Ge3Si11C2 (Cm)

The starting structure is that of Si (P6_3/mmc), with 3/16 of the Si replaced by Ge and 1/8 of the Si replaced by C in one ordered arrangement.

Method
Structure relaxed by PBEsol in the program GPAW. Relaxed separately: the machine-learned potential MACE-MPA-0.

Computing times, on virtual CPUs of a shared server
Method | k-points | One run
PBEsol (GPAW) | 8×5×8 | 6.6 min on 8 CPUs
MACE-MPA-0 | n/a | under 1 s on 1 CPU
One run is the wall time to compute the 16-atom cell from scratch, at fixed geometry with those k-points, plus any analysis of its bands, orbitals and charges, which differs between methods.

The density of states is a broadened average over interpolated bands, and can be 20% or more from the value at the Fermi level itself. The formation energy's elemental references include diamond-cubic C.

Properties
Property | PBEsol | MACE-MPA-0
Formation energy (eV/atom) | 0.218 | 0.202
Volume per atom (Å³) | 17.70 | 18.03
Bulk modulus (GPa) | n/a | 73
Density of states within 0.4 eV of E_F (states/eV per atom) | 0.12 | n/a

It has no band gap in PBEsol. The tight-binding model GFN1-xTB disagrees on the volume per atom, giving 19.36 Å³.

Stability
At 0 K, MACE-MPA-0 finds no imaginary vibration in a supercell of 64 atoms. In PBEsol it is unstable against its elements.

Structure
The crystal is monoclinic (Cm). Its primitive cell in fractional coordinates:
a, b, c = 3.647, 6.379, 12.706 Å; α, β, γ = 75.66°, 98.25°, 90°
C 0.1078 0.5585 0.2155
C 0.3612 0.307 0.7223
Si 0.0273 0.6446 0.0546
Si 0.635 0.6574 0.2701
Si 0.7347 0.5759 0.4694
Si 0.518 0.1503 0.036
Si 0.1354 0.2451 0.2707
Si 0.6125 0.0548 0.225
Si 0.7595 0.8973 0.519
Si 0.8545 0.802 0.7089
Si 0.4877 0.8453 0.9754
Si 0.2815 0.3898 0.5631
Si 0.8833 0.4172 0.7667
Ge 0.2321 0.124 0.4642
Ge 0.3885 0.9696 0.7769
Ge 0.9811 0.3612 0.9621